Relaxed structures: NaScAs2O7

In NaScAs2O7, a fraction x of the As atoms was replaced by P. Every composition used one cell of 11 atoms with 2 of these sites, and the atoms and the lattice relaxed.

NaScAsPO7 (P1), relaxed in PBEsol (VASP):
11
Lattice="-5.5462 -0.0137 0.0633 1.2457 -5.3507 -0.0524 0.5651 0.8046 4.6203" pbc="T T T"
Sc -2.913 -2.047 0.054
O -2.104 -0.335 0.975
O -2.216 -3.557 1.28
O -4.584 -1.598 1.266
P -1.327 -4.618 1.919
O 0.062 -3.92 2.389
As 0.564 -2.235 2.7
O -3.175 0.126 3.242
O -0.649 -1.371 3.487
O -3.655 -2.574 3.759
Na 0.439 0.647 4.415

NaScAsPO7 (P1), relaxed in r2SCAN (VASP):
11
Lattice="-5.5386 -0.0175 0.0592 1.2402 -5.3375 -0.0536 0.5683 0.805 4.6184" pbc="T T T"
Sc -2.914 -2.042 0.052
O -2.092 -0.325 0.983
O -2.204 -3.553 1.281
O -4.59 -1.6 1.272
P -1.32 -4.604 1.918
O 0.053 -3.9 2.391
As 0.56 -2.236 2.698
O -3.163 0.137 3.232
O -0.636 -1.373 3.483
O -3.66 -2.573 3.744
Na 0.439 0.634 4.395

NaScP2O7 (C2), relaxed in PBEsol (VASP):
{"group": "C2", "cell": {"a": 6.748, "b": 8.528, "c": 4.607, "beta": 101.47}, "sites": [["Na", "2a", 0, 0.0029, 0], ["O", "2b", 0, 0.7848, 0.5], ["O", "4c", 0.141, 0.2077, 0.2931], ["O", "4c", 0.1626, 0.5587, 0.2632], ["O", "4c", 0.2418, 0.344, 0.7911], ["P", "4c", 0.2057, 0.717, 0.4161], ["Sc", "2a", 0, 0.3863, 0]]}

NaScP2O7 (C2), relaxed in r2SCAN (VASP):
{"group": "C2", "cell": {"a": 6.736, "b": 8.515, "c": 4.604, "beta": 101.5}, "sites": [["Na", "2a", 0, 0.0033, 0], ["O", "2b", 0, 0.7828, 0.5], ["O", "4c", 0.1424, 0.2071, 0.2943], ["O", "4c", 0.1641, 0.56, 0.2629], ["O", "4c", 0.2428, 0.344, 0.7883], ["P", "4c", 0.2054, 0.7171, 0.4164], ["Sc", "2a", 0, 0.3862, 0]]}
